Crystal record: Y2ScAlO6 (P21/c)

The starting structure is a calculated one from the Alexandria database (agm004967413).

We optimised the atoms and lattice with plane-wave HSE06 in our DFT code, keeping the symmetry. For comparison we relaxed it with r2SCAN (our DFT code) and the machine-learned potential MACE-MPA-0.

Computing times, on virtual CPUs of a shared AMD EPYC server
Method | k-points | One run
HSE06 (our DFT code) | 5×4×3 | 2.5 min on 2 CPUs
HSE06 (VASP) | 3×3×2 | not given
r2SCAN (our DFT code) | 5×4×3 | 55 s on 1 CPU
r2SCAN (our DFT code, second run) | 5×4×3 | 62 s on 2 CPUs
HSE12 (our DFT code) | 3×2×2 | 71 s on 1 CPU
MACE-MPA-0 | n/a | 1.3 s on 1 CPU
One run is the wall time to compute the 20-atom cell from scratch, at fixed geometry with those k-points, plus any analysis of its bands, orbitals and charges, which differs between methods. Semilocal runs correct the energies, forces and stresses of HSE06 (VASP) for a coarse k-mesh, and a single run's time leaves them out.

Property | Method and value
Band gap (eV) | HSE06 gives 6.34, r2SCAN gives 5.09
Formation energy (eV/atom) | HSE06 gives −3.588, r2SCAN gives −3.744, MACE-MPA-0 gives −3.562
Volume per atom (Å³) | HSE06 gives 11.15, r2SCAN gives 11.21, MACE-MPA-0 gives 11.52
Bulk modulus (GPa) | MACE-MPA-0 gives 180
Harmonic-mean electron mass (m_e) | r2SCAN gives 1.323
Harmonic-mean hole mass (m_e) | r2SCAN gives 1.08

In HSE06 the gap is indirect; the valence edge is mainly O p.

At 0 K, PBEsol in our DFT code finds no imaginary vibration at the zone centre.

The crystal is monoclinic (P21/c). Its primitive cell in fractional coordinates:
a, b, c = 5.283, 5.536, 9.25 Å; α, β, γ = 90°, 124.49°, 90°
O 0.1523 0.5402 0.7614
O 0.8477 0.4598 0.2386
O 0.8477 0.0402 0.7386
O 0.1523 0.9598 0.2614
O 0.2632 0.1888 0.555
O 0.7368 0.8112 0.445
O 0.7368 0.6888 0.945
O 0.2632 0.3112 0.055
O 0.3737 0.7082 0.5591
O 0.6263 0.2918 0.4409
O 0.6263 0.2082 0.9409
O 0.3737 0.7918 0.0591
Al 0.5 0.5 0
Al 0.5 0 0.5
Sc 0 0.5 0.5
Sc 0 0 0
Y 0.2672 0.5619 0.2499
Y 0.7328 0.4381 0.7501
Y 0.7328 0.0619 0.2501
Y 0.2672 0.9381 0.7499